Tetragonal CsGaO2 from first principles

This crystal was built from TlGaO2 (P4mm; itself made from PbO by substitution) by replacing Tl by Cs.

How was it computed?
The geometry is from rev-vdW-DF2 (VASP, 520 eV cutoff) under symmetry constraints.

Computing times, on virtual CPUs of a shared server
Method | k-points | One run
rev-vdW-DF2 (VASP) | 9×9×7 | 88 s on 1 CPU
r2SCAN (VASP) | 9×9×7 | 99 s on 1 CPU
One run is the wall time to compute the 4-atom cell from scratch, at fixed geometry with those k-points, plus any analysis of its bands, orbitals and charges, which differs between methods.

A machine-learned potential finds that this structure, once disturbed, distorts and gains at least 235 meV per atom. The density of states is a broadened average over interpolated bands, and can be 20% or more from the value at the Fermi level itself. The Fermi velocity is from interpolated bands, which at times puts it 10 to 20% too low.

Where are the atoms?
The crystal is tetragonal (P4/mmm). Its primitive cell in JSON:
{"lattice_angstrom": [[3.8509, 0.0, 0.0], [0.0, 3.8509, 0.0], [0.0, 0.0, 4.9006]], "species": ["O", "O", "Ga", "Cs"], "fractional": [[0.5, 0.0, 0.875], [0.0, 0.5, 0.875], [0.0, 0.0, 0.875], [0.5, 0.5, 0.375]]}

What does the calculation predict?
Property | rev-vdW-DF2
Formation energy (eV/atom) | −1.383
Volume per atom (Å³) | 18.17
Density of states at E_F (states/eV per atom) | 0.22
Mean Fermi velocity (10⁵ m/s) | 3.0

It has no band gap in rev-vdW-DF2, and the states at the Fermi level are mainly O p.